Relaxed structures: Cs4RbCuSb2

One point defect at a time was put into Cs4RbCuSb2: Sb vacancy; Cu-on-Sb antisite. The perfect cell has 32 atoms. Its lattice was held, and the atoms relaxed.

Cs4RbCuSb2 (R-3m), relaxed in r2SCAN+D3(BJ):
{"group": "R-3m", "cell": {"a": 6.389, "c": 29.155}, "sites": [["Cs", "6c", 0, 0, 0.1417], ["Cs", "6c", 0, 0, 0.2842], ["Cu", "3b", 0, 0, 0.5], ["Rb", "3a", 0, 0, 0], ["Sb", "6c", 0, 0, 0.4147]]}

A neutral Sb vacancy in Cs4RbCuSb2 (R-3m), 32-atom cell, spin-polarized, relaxed in r2SCAN:
{"group": "R3m", "cell": {"a": 12.906, "c": 29.431}, "sites": [["Cs", "3a", 0, 0, 0.2006], ["Cs", "3a", 0, 0, 0.3387], ["Cs", "3a", 0, 0, 0.6283], ["Cs", "3a", 0, 0, 0.775], ["Cs", "9b", 0.004, 0.502, 0.6473], ["Cs", "9b", 0.0095, 0.5048, 0.3606], ["Cs", "9b", 0.0184, 0.5092, 0.2159], ["Cs", "9b", 0.024, 0.512, 0.7852], ["Cu", "3a", 0, 0, 0.005], ["Cu", "9b", 0.1675, 0.335, 0.334], ["Rb", "3a", 0, 0, 0.4696], ["Rb", "9b", 0.0371, 0.5185, 0.5155], ["Sb", "3a", 0, 0, 0.9176], ["Sb", "9b", 0.0104, 0.5052, 0.0851], ["Sb", "9b", 0.0142, 0.5071, 0.9162]]}

A neutral Sb vacancy in Cs4RbCuSb2 (R-3m), 32-atom cell, spin-polarized, relaxed in PBEsol:
{"group": "R3m", "cell": {"a": 12.674, "c": 29.012}, "sites": [["Cs", "3a", 0, 0, 0.2017], ["Cs", "3a", 0, 0, 0.3404], ["Cs", "3a", 0, 0, 0.6274], ["Cs", "3a", 0, 0, 0.7744], ["Cs", "9b", 0.0046, 0.5023, 0.646], ["Cs", "9b", 0.0083, 0.5041, 0.362], ["Cs", "9b", 0.0172, 0.5086, 0.2167], ["Cs", "9b", 0.0237, 0.5119, 0.7847], ["Cu", "3a", 0, 0, 0.0052], ["Cu", "9b", 0.1679, 0.3357, 0.334], ["Rb", "3a", 0, 0, 0.4719], ["Rb", "9b", 0.0368, 0.5184, 0.5141], ["Sb", "3a", 0, 0, 0.9169], ["Sb", "9b", 0.0104, 0.5052, 0.0859], ["Sb", "9b", 0.0147, 0.5073, 0.9154]]}

A neutral Sb vacancy in Cs4RbCuSb2 (R-3m), 32-atom cell, spin-polarized, relaxed in r2SCAN+D3(BJ):
{"group": "R3m", "cell": {"a": 12.778, "c": 29.155}, "sites": [["Cs", "3a", 0, 0, 0.1982], ["Cs", "3a", 0, 0, 0.3384], ["Cs", "3a", 0, 0, 0.6286], ["Cs", "3a", 0, 0, 0.7754], ["Cs", "9b", 0.0039, 0.502, 0.6474], ["Cs", "9b", 0.0082, 0.5041, 0.3607], ["Cs", "9b", 0.0174, 0.5087, 0.2164], ["Cs", "9b", 0.0258, 0.5129, 0.7843], ["Cu", "3a", 0, 0, 0.0079], ["Cu", "9b", 0.1678, 0.3357, 0.3337], ["Rb", "3a", 0, 0, 0.4711], ["Rb", "9b", 0.0357, 0.5178, 0.5154], ["Sb", "3a", 0, 0, 0.9191], ["Sb", "9b", 0.0104, 0.5052, 0.0854], ["Sb", "9b", 0.0155, 0.5077, 0.9153]]}

A neutral Cu-on-Sb antisite in Cs4RbCuSb2 (R-3m), 32-atom cell, spin-polarized, relaxed in r2SCAN:
{"group": "R3m", "cell": {"a": 12.906, "c": 29.431}, "sites": [["Cs", "3a", 0, 0, 0.2087], ["Cs", "3a", 0, 0, 0.3469], ["Cs", "3a", 0, 0, 0.6327], ["Cs", "3a", 0, 0, 0.773], ["Cs", "9b", 0.0002, 0.5001, 0.3618], ["Cs", "9b", 0.0016, 0.5008, 0.6444], ["Cs", "9b", 0.0151, 0.5075, 0.2179], ["Cs", "9b", 0.021, 0.5105, 0.7873], ["Cu", "3a", 0, 0, 0.0721], ["Cu", "3a", 0, 0, 0.9926], ["Cu", "9b", 0.1678, 0.3357, 0.3366], ["Rb", "3a", 0, 0, 0.4781], ["Rb", "9b", 0.034, 0.517, 0.5082], ["Sb", "3a", 0, 0, 0.9077], ["Sb", "9b", 0.008, 0.504, 0.0878], ["Sb", "9b", 0.009, 0.5045, 0.9187]]}

A neutral Cu-on-Sb antisite in Cs4RbCuSb2 (R-3m), 32-atom cell, spin-polarized, relaxed in PBEsol:
{"group": "R3m", "cell": {"a": 12.674, "c": 29.012}, "sites": [["Cs", "3a", 0, 0, 0.2093], ["Cs", "3a", 0, 0, 0.3489], ["Cs", "3a", 0, 0, 0.6321], ["Cs", "3a", 0, 0, 0.7725], ["Cs", "9b", 0.0005, 0.5003, 0.6431], ["Cs", "9b", 0.0146, 0.5073, 0.2182], ["Cs", "9b", 0.0211, 0.5106, 0.7869], ["Cs", "9b", 0.1676, 0.3352, 0.6962], ["Cu", "3a", 0, 0, 0.0727], ["Cu", "3a", 0, 0, 0.9922], ["Cu", "9b", 0.1682, 0.3364, 0.3365], ["Rb", "3a", 0, 0, 0.4804], ["Rb", "9b", 0.0333, 0.5166, 0.5076], ["Sb", "3a", 0, 0, 0.9067], ["Sb", "9b", 0.008, 0.504, 0.0885], ["Sb", "9b", 0.0092, 0.5046, 0.9179]]}

A neutral Cu-on-Sb antisite in Cs4RbCuSb2 (R-3m), 32-atom cell, spin-polarized, relaxed in r2SCAN+D3(BJ):
{"group": "R3m", "cell": {"a": 12.778, "c": 29.155}, "sites": [["Cs", "3a", 0, 0, 0.2086], ["Cs", "3a", 0, 0, 0.3478], ["Cs", "3a", 0, 0, 0.6332], ["Cs", "3a", 0, 0, 0.7737], ["Cs", "9b", 0, 0.5, 0.3616], ["Cs", "9b", 0.0014, 0.5007, 0.6445], ["Cs", "9b", 0.0134, 0.5067, 0.218], ["Cs", "9b", 0.0218, 0.5109, 0.7862], ["Cu", "3a", 0, 0, 0.074], ["Cu", "3a", 0, 0, 0.9939], ["Cu", "9b", 0.168, 0.336, 0.3361], ["Rb", "3a", 0, 0, 0.4806], ["Rb", "9b", 0.0303, 0.5151, 0.5081], ["Sb", "3a", 0, 0, 0.9083], ["Sb", "9b", 0.0082, 0.5041, 0.0879], ["Sb", "9b", 0.0088, 0.5044, 0.9176]]}
